Relaxed structures: GaB2N2P

In GaB2N2P, every P atom was replaced by As or Sb. Each began in the structure of GaB2N2P, and the atoms and the lattice relaxed within its symmetry.

GaB2N2As (P3m1), unstable to distortion according to a learned potential, relaxed in PBEsol (VASP):
{"group": "P3m1", "cell": {"a": 3.075, "c": 7.57}, "sites": [["As", "1c", "2/3", "1/3", 0.9194], ["B", "1a", 0, 0, 0.0311], ["B", "1c", "2/3", "1/3", 0.6486], ["Ga", "1b", "1/3", "2/3", 0.3285], ["N", "1a", 0, 0, 0.2358], ["N", "1b", "1/3", "2/3", 0.5868]]}

GaB2N2As (P3m1), held on the lattice of GaB2N2P, relaxed in PBEsol (VASP):
{"group": "P3m1", "cell": {"a": 3.005, "c": 7.422}, "sites": [["As", "1c", "2/3", "1/3", 0.9173], ["B", "1a", 0, 0, 0.0312], ["B", "1c", "2/3", "1/3", 0.6471], ["Ga", "1b", "1/3", "2/3", 0.3299], ["N", "1a", 0, 0, 0.2363], ["N", "1b", "1/3", "2/3", 0.5882]]}
